Relaxed structures: Ru4Pt

The amount of Pd in Ru4Pt was varied, by putting it in place of one Pt atom in cells of 40 and 20 atoms. In each cell the atoms and the lattice relaxed.

Ru4Pt (P63/mmc), relaxed in PBEsol (our DFT code):
{"group": "P6_3/mmc", "cell": {"a": 2.704, "c": 21.596}, "sites": [["Pt", "2c", "1/3", "2/3", 0.25], ["Ru", "4f", "1/3", "2/3", 0.0491], ["Ru", "4f", "1/3", "2/3", 0.6452]]}

Ru4Pt (P63/mmc), relaxed in LDA (VASP):
{"group": "P6_3/mmc", "cell": {"a": 2.689, "c": 21.469}, "sites": [["Pt", "2c", "1/3", "2/3", 0.25], ["Ru", "4f", "1/3", "2/3", 0.049], ["Ru", "4f", "1/3", "2/3", 0.645]]}

Ru4Pt (P63/mmc), relaxed in r2SCAN+SOC (our DFT code):
{"group": "P6_3/mmc", "cell": {"a": 2.717, "c": 21.689}, "sites": [["Pt", "2c", "1/3", "2/3", 0.25], ["Ru", "4f", "1/3", "2/3", 0.0491], ["Ru", "4f", "1/3", "2/3", 0.645]]}

Ru4Pt (P63/mmc), relaxed in HSE06 (our DFT code):
{"group": "P6_3/mmc", "cell": {"a": 2.7, "c": 21.534}, "sites": [["Pt", "2c", "1/3", "2/3", 0.25], ["Ru", "4f", "1/3", "2/3", 0.0488], ["Ru", "4f", "1/3", "2/3", 0.6441]]}

Pd substituting for Pt in Ru4Pt (P63/mmc), 12.5% Pd, relaxed in r2SCAN (our DFT code):
{"group": "P-6m2", "cell": {"a": 5.431, "c": 21.691}, "sites": [["Pd", "1b", 0, 0, 0.5], ["Pt", "1c", "1/3", "2/3", 0], ["Pt", "3j", 0.3333, 0.1667, 0], ["Pt", "3k", 0.5, 0.0001, 0.5], ["Ru", "2g", 0, 0, 0.1053], ["Ru", "2g", 0, 0, 0.2994], ["Ru", "2h", "1/3", "2/3", 0.2012], ["Ru", "2h", "1/3", "2/3", 0.3957], ["Ru", "6n", 0.0002, 0.5001, 0.1052], ["Ru", "6n", 0.0004, 0.5002, 0.2993], ["Ru", "6n", 0.3331, 0.1666, 0.201], ["Ru", "6n", 0.3333, 0.1666, 0.3949]]}

Pd substituting for Pt in Ru4Pt (P63/mmc), 12.5% Pd, relaxed in PBEsol (our DFT code):
{"group": "P-6m2", "cell": {"a": 5.406, "c": 21.584}, "sites": [["Pd", "1b", 0, 0, 0.5], ["Pt", "1c", "1/3", "2/3", 0], ["Pt", "3j", 0.3333, 0.1667, 0], ["Pt", "3k", 0.5, 0.0001, 0.5], ["Ru", "2g", 0, 0, 0.105], ["Ru", "2g", 0, 0, 0.2995], ["Ru", "2h", "1/3", "2/3", 0.2012], ["Ru", "2h", "1/3", "2/3", 0.3961], ["Ru", "6n", 0.0002, 0.5001, 0.1048], ["Ru", "6n", 0.0003, 0.5002, 0.2993], ["Ru", "6n", 0.3332, 0.1666, 0.201], ["Ru", "6n", 0.3332, 0.1666, 0.3953]]}

Pd substituting for Pt in Ru4Pt (P63/mmc), 12.5% Pd, relaxed in r2SCAN+SOC (our DFT code):
{"group": "P-6m2", "cell": {"a": 5.432, "c": 21.681}, "sites": [["Pd", "1b", 0, 0, 0.5], ["Pt", "1c", "1/3", "2/3", 0], ["Pt", "3j", 0.3333, 0.1667, 0], ["Pt", "3k", 0.5, 0.0001, 0.5], ["Ru", "2g", 0, 0, 0.1052], ["Ru", "2g", 0, 0, 0.2994], ["Ru", "2h", "1/3", "2/3", 0.2012], ["Ru", "2h", "1/3", "2/3", 0.3959], ["Ru", "6n", 0.0002, 0.5001, 0.105], ["Ru", "6n", 0.0005, 0.5002, 0.2993], ["Ru", "6n", 0.3332, 0.1666, 0.201], ["Ru", "6n", 0.3333, 0.1666, 0.3949]]}

Pd substituting for Pt in Ru4Pt (P63/mmc), 12.5% Pd, relaxed in HSE06 (our DFT code) (doubtful: differences from other cells or methods may come from unequal k-meshes, smearings or other settings):
{"group": "P-6m2", "cell": {"a": 5.396, "c": 21.554}, "sites": [["Pd", "1b", 0, 0, 0.5], ["Pt", "1c", "1/3", "2/3", 0], ["Pt", "3j", 0.3334, 0.1667, 0], ["Pt", "3k", 0.5, 0.0001, 0.5], ["Ru", "2g", 0, 0, 0.106], ["Ru", "2g", 0, 0, 0.2992], ["Ru", "2h", "1/3", "2/3", 0.2016], ["Ru", "2h", "1/3", "2/3", 0.3951], ["Ru", "6n", 0.0003, 0.5002, 0.1058], ["Ru", "6n", 0.0006, 0.5003, 0.2989], ["Ru", "6n", 0.333, 0.1665, 0.2013], ["Ru", "6n", 0.3335, 0.1668, 0.3942]]}

Pd substituting for Pt in Ru4Pt (P63/mmc), 25% Pd, relaxed in r2SCAN (our DFT code):
{"group": "P-6m2", "cell": {"a": 2.714, "c": 43.387}, "sites": [["Pd", "1e", "2/3", "1/3", 0], ["Pt", "1f", "2/3", "1/3", 0.5], ["Pt", "2h", "1/3", "2/3", 0.2498], ["Ru", "2h", "1/3", "2/3", 0.0523], ["Ru", "2h", "1/3", "2/3", 0.1492], ["Ru", "2h", "1/3", "2/3", 0.3503], ["Ru", "2h", "1/3", "2/3", 0.4474], ["Ru", "2i", "2/3", "1/3", 0.1001], ["Ru", "2i", "2/3", "1/3", 0.1972], ["Ru", "2i", "2/3", "1/3", 0.3024], ["Ru", "2i", "2/3", "1/3", 0.3994]]}

Pd substituting for Pt in Ru4Pt (P63/mmc), 25% Pd, relaxed in PBEsol (our DFT code):
{"group": "P-6m2", "cell": {"a": 2.702, "c": 43.167}, "sites": [["Pd", "1e", "2/3", "1/3", 0], ["Pt", "1f", "2/3", "1/3", 0.5], ["Pt", "2h", "1/3", "2/3", 0.2497], ["Ru", "2h", "1/3", "2/3", 0.052], ["Ru", "2h", "1/3", "2/3", 0.1492], ["Ru", "2h", "1/3", "2/3", 0.3503], ["Ru", "2h", "1/3", "2/3", 0.4475], ["Ru", "2i", "2/3", "1/3", 0.1], ["Ru", "2i", "2/3", "1/3", 0.1973], ["Ru", "2i", "2/3", "1/3", 0.3022], ["Ru", "2i", "2/3", "1/3", 0.3994]]}

Pd substituting for Pt in Ru4Pt (P63/mmc), 25% Pd, relaxed in LDA (VASP):
{"group": "P-6m2", "cell": {"a": 2.686, "c": 42.9}, "sites": [["Pd", "1e", "2/3", "1/3", 0], ["Pt", "1f", "2/3", "1/3", 0.5], ["Pt", "2h", "1/3", "2/3", 0.2496], ["Ru", "2h", "1/3", "2/3", 0.0519], ["Ru", "2h", "1/3", "2/3", 0.149], ["Ru", "2h", "1/3", "2/3", 0.3502], ["Ru", "2h", "1/3", "2/3", 0.4474], ["Ru", "2i", "2/3", "1/3", 0.0998], ["Ru", "2i", "2/3", "1/3", 0.1971], ["Ru", "2i", "2/3", "1/3", 0.3022], ["Ru", "2i", "2/3", "1/3", 0.3994]]}

Pd substituting for Pt in Ru4Pt (P63/mmc), 25% Pd, relaxed in r2SCAN+SOC (our DFT code):
{"group": "P-6m2", "cell": {"a": 2.715, "c": 43.367}, "sites": [["Pd", "1e", "2/3", "1/3", 0], ["Pt", "1f", "2/3", "1/3", 0.5], ["Pt", "2h", "1/3", "2/3", 0.2498], ["Ru", "2h", "1/3", "2/3", 0.0523], ["Ru", "2h", "1/3", "2/3", 0.1493], ["Ru", "2h", "1/3", "2/3", 0.3503], ["Ru", "2h", "1/3", "2/3", 0.4475], ["Ru", "2i", "2/3", "1/3", 0.1001], ["Ru", "2i", "2/3", "1/3", 0.1973], ["Ru", "2i", "2/3", "1/3", 0.3024], ["Ru", "2i", "2/3", "1/3", 0.3995]]}

Pd substituting for Pt in Ru4Pt (P63/mmc), 25% Pd, relaxed in HSE06 (our DFT code):
{"group": "P-6m2", "cell": {"a": 2.699, "c": 43.063}, "sites": [["Pd", "1e", "2/3", "1/3", 0], ["Pt", "1f", "2/3", "1/3", 0.5], ["Pt", "2h", "1/3", "2/3", 0.2499], ["Ru", "2h", "1/3", "2/3", 0.0529], ["Ru", "2h", "1/3", "2/3", 0.1492], ["Ru", "2h", "1/3", "2/3", 0.3505], ["Ru", "2h", "1/3", "2/3", 0.447], ["Ru", "2i", "2/3", "1/3", 0.1004], ["Ru", "2i", "2/3", "1/3", 0.1969], ["Ru", "2i", "2/3", "1/3", 0.3029], ["Ru", "2i", "2/3", "1/3", 0.3993]]}
